Relaxed structures: TiNi3Ge2

In TiNi3Ge2, one Ti atom in 6 was replaced by Mn or Ta. All runs used one cell of 36 atoms, in which the atoms and the lattice relaxed.

TiNi3Ge2 (P63/mmc), relaxed in HSE06:
{"group": "P6_3/mmc", "cell": {"a": 4.004, "c": 10.791}, "sites": [["Ge", "4f", "1/3", "2/3", 0.5987], ["Ni", "2a", 0, 0, 0], ["Ni", "4f", "1/3", "2/3", 0.1316], ["Ti", "2b", 0, 0, 0.25]]}

Mn substituting for Ti in TiNi3Ge2 (P63/mmc), 1 in 6, spin-polarized, relaxed in r2SCAN:
{"group": "P-62m", "cell": {"a": 6.94, "c": 10.833}, "sites": [["Ge", "6i", 0, 0.3329, 0.3514], ["Ge", "6i", 0, 0.6655, 0.148], ["Mn", "1b", 0, 0, 0.5], ["Ni", "2e", 0, 0, 0.2485], ["Ni", "4h", "1/3", "2/3", 0.2514], ["Ni", "6i", 0, 0.3322, 0.121], ["Ni", "6i", 0, 0.6658, 0.3791], ["Ti", "1a", 0, 0, 0], ["Ti", "2c", "1/3", "2/3", 0], ["Ti", "2d", "1/3", "2/3", 0.5]]}

Mn substituting for Ti in TiNi3Ge2 (P63/mmc), 1 in 6, spin-polarized, relaxed in PBEsol:
{"group": "P-62m", "cell": {"a": 6.922, "c": 10.725}, "sites": [["Ge", "6i", 0, 0.3298, 0.3541], ["Ge", "6i", 0, 0.6657, 0.1475], ["Mn", "1b", 0, 0, 0.5], ["Ni", "2e", 0, 0, 0.2494], ["Ni", "4h", "1/3", "2/3", 0.2514], ["Ni", "6i", 0, 0.3324, 0.1208], ["Ni", "6i", 0, 0.6637, 0.38], ["Ti", "1a", 0, 0, 0], ["Ti", "2c", "1/3", "2/3", 0], ["Ti", "2d", "1/3", "2/3", 0.5]]}

Mn substituting for Ti in TiNi3Ge2 (P63/mmc), 1 in 6, spin-polarized, relaxed in HSE06 (doubtful):
{"group": "P-62m", "cell": {"a": 6.941, "c": 10.934}, "sites": [["Ge", "6i", 0, 0.3372, 0.3563], ["Ge", "6i", 0, 0.666, 0.1444], ["Mn", "1b", 0, 0, 0.5], ["Ni", "2e", 0, 0, 0.2503], ["Ni", "4h", "1/3", "2/3", 0.2503], ["Ni", "6i", 0, 0.3323, 0.1229], ["Ni", "6i", 0, 0.6705, 0.3777], ["Ti", "1a", 0, 0, 0], ["Ti", "2c", "1/3", "2/3", 0], ["Ti", "2d", "1/3", "2/3", 0.5]]}

Ta substituting for Ti in TiNi3Ge2 (P63/mmc), 1 in 6, relaxed in r2SCAN:
{"group": "P-62m", "cell": {"a": 6.936, "c": 10.885}, "sites": [["Ge", "6i", 0, 0.3351, 0.3488], ["Ge", "6i", 0, 0.667, 0.1493], ["Ni", "2e", 0, 0, 0.2487], ["Ni", "4h", "1/3", "2/3", 0.2491], ["Ni", "6i", 0, 0.3337, 0.119], ["Ni", "6i", 0, 0.6677, 0.3809], ["Ta", "1b", 0, 0, 0.5], ["Ti", "1a", 0, 0, 0], ["Ti", "2c", "1/3", "2/3", 0], ["Ti", "2d", "1/3", "2/3", 0.5]]}

Ta substituting for Ti in TiNi3Ge2 (P63/mmc), 1 in 6, relaxed in PBEsol:
{"group": "P-62m", "cell": {"a": 6.923, "c": 10.813}, "sites": [["Ge", "6i", 0, 0.3354, 0.3497], ["Ge", "6i", 0, 0.667, 0.1481], ["Ni", "2e", 0, 0, 0.2486], ["Ni", "4h", "1/3", "2/3", 0.2492], ["Ni", "6i", 0, 0.3337, 0.1187], ["Ni", "6i", 0, 0.6678, 0.3809], ["Ta", "1b", 0, 0, 0.5], ["Ti", "1a", 0, 0, 0], ["Ti", "2c", "1/3", "2/3", 0], ["Ti", "2d", "1/3", "2/3", 0.5]]}

Ta substituting for Ti in TiNi3Ge2 (P63/mmc), 1 in 6, relaxed in HSE06:
{"group": "P-62m", "cell": {"a": 6.929, "c": 10.851}, "sites": [["Ge", "6i", 0, 0.3333, 0.3464], ["Ge", "6i", 0, 0.6676, 0.1519], ["Ni", "2e", 0, 0, 0.2478], ["Ni", "4h", "1/3", "2/3", 0.2486], ["Ni", "6i", 0, 0.3344, 0.117], ["Ni", "6i", 0, 0.6655, 0.3827], ["Ta", "1b", 0, 0, 0.5], ["Ti", "1a", 0, 0, 0], ["Ti", "2c", "1/3", "2/3", 0], ["Ti", "2d", "1/3", "2/3", 0.5]]}
